Crystal record: ZnGe3O7 (C2)

ZnGe3O7 was built from MgGe3O7 (C2; itself made from In2Si2O7 by substitution) by replacing Mg by Zn.

The geometry is from r2SCAN (VASP, 520 eV cutoff) under symmetry constraints. Single-point runs followed with the hybrid HSE06@PBE (GPAW). Values from PBEsol (VASP) follow a separate relaxation.

Computing times, on virtual CPUs of a shared Intel Xeon server
Method | k-points | One run
r2SCAN (VASP) | 5×5×5 | not given
r2SCAN (GPAW) | 5×5×5 | 9.9 min on 2 CPUs
PBEsol (VASP) | 5×5×5 | not given
HSE06@PBE (GPAW) | 3×3×3 | 2.8 min on 2 CPUs
One run is the wall time to compute the 11-atom cell from scratch, at fixed geometry with those k-points, plus any analysis of its bands, orbitals and charges, which differs between methods.

A machine-learned potential finds that this structure, once disturbed, distorts and gains at least 6 meV per atom.

The crystal is monoclinic (C2). Its primitive cell in extended XYZ format, in Å:
11
Lattice="3.2986 -4.0219 -0.0463 3.2986 4.0219 -0.0463 -1.1048 0 4.6192" pbc="T T T"
O 3.988 -1.234 3.888
O 1.504 -1.234 0.639
O 3.982 -2.526 1.188
O 1.511 -2.526 3.339
O 2.746 3.145 2.263
O 3.6 0.101 1.163
O 1.893 0.101 3.363
Zn 3.299 1.695 -0.046
Ge 0.961 -0.085 1.876
Ge 4.532 -0.085 2.651
Ge 3.299 -1.376 -0.046

Zn has 4 O at 1.97 to 2.02 Å.

At 0 K, the machine-learned potential MACE-MPA-0+D3(BJ) finds it unstable, with imaginary vibration at the zone centre (down to 44i cm⁻¹).

Band gap (eV): r2SCAN gives 2.95, HSE06@PBE gives 4.21, PBEsol gives 2.20
Formation energy (eV/atom): r2SCAN gives −1.770, PBEsol gives −1.670
Volume per atom (Å³): r2SCAN gives 11.10, PBEsol gives 11.12
Harmonic-mean electron mass (m_e): r2SCAN gives 0.281, PBEsol gives 0.259
Harmonic-mean hole mass (m_e): PBEsol gives 1.56

In r2SCAN the gap is direct; the valence edge is mainly O p; the conduction edge is mainly Ge s and O s.